Computed properties of Sr2Pt2GaAl (Ibam)

The starting structure is a calculated one from the Alexandria database (agm004754884).

How was it computed?
Structure relaxed by r2SCAN in our DFT code. Also run on that structure: the hybrid HSE06 (our DFT code). Relaxed separately: PBEsol (our DFT code) and the machine-learned potential PET-OMAD-S.

Computing times, on virtual CPUs of a shared AMD EPYC server
Method | k-points | One run
r2SCAN (our DFT code) | 8×8×8 | 1.9 min on 2 CPUs
r2SCAN (VASP) | 8×8×8 | not given
PBEsol (our DFT code) | 8×8×8 | 3.1 min on 2 CPUs
r2SCAN+SOC (our DFT code) | 8×8×8 | 2.3 min on 6 CPUs
HSE06 (our DFT code) | 8×8×8 | 1.7 min on 16 CPUs
PET-OMAD-S | n/a | under 1 s on 1 CPU
One run is the wall time to compute the 12-atom cell from scratch, at fixed geometry with those k-points, plus any analysis of its bands, orbitals and charges, which differs between methods.

HSE06 tends to make a metal's bands too wide and its moments too large, so a GGA is often nearer to measurement. The density of states is a broadened average over interpolated bands, and can be 20% or more from the value at the Fermi level itself.

What does the calculation predict?
Formation energy (eV/atom): r2SCAN gives −0.905, PBEsol gives −0.815, PET-OMAD-S gives −0.807
Volume per atom (Å³): r2SCAN gives 23.31, PBEsol gives 22.75, PET-OMAD-S gives 22.67
Bulk modulus (GPa): PBEsol gives 61, PET-OMAD-S gives 55
Density of states within 0.4 eV of E_F (states/eV per atom): r2SCAN gives 0.53, HSE06 gives 0.46, PBEsol gives 0.57
Shear modulus (GPa): PBEsol gives 17, PET-OMAD-S gives 19
Debye temperature from elasticity (K): PBEsol gives 172, PET-OMAD-S gives 181

It has no band gap in r2SCAN. It has none in HSE06 either.

What is known of its stability?
At 0 K, PBEsol finds no imaginary vibration at the zone centre.

Where are the atoms?
The crystal is orthorhombic (Ibam). Its primitive cell in POSCAR format:
Sr2Pt2GaAl
1.0
3.1518 7.0349 -3.1539
3.1518 -7.0349 -3.1539
-6.3037 0 0
Al Ga Sr Pt
2 2 4 4
Direct
0.25 0.25 0.75
0.75 0.75 0.25
0.25 0.25 0.25
0.75 0.75 0.75
0.6728 0.3272 0.2538
0.3272 0.6728 0.7462
0.8272 0.1728 0.7538
0.1728 0.8272 0.2462
0.9106 0.0894 0.256
0.0894 0.9106 0.744
0.5894 0.4106 0.756
0.4106 0.5894 0.244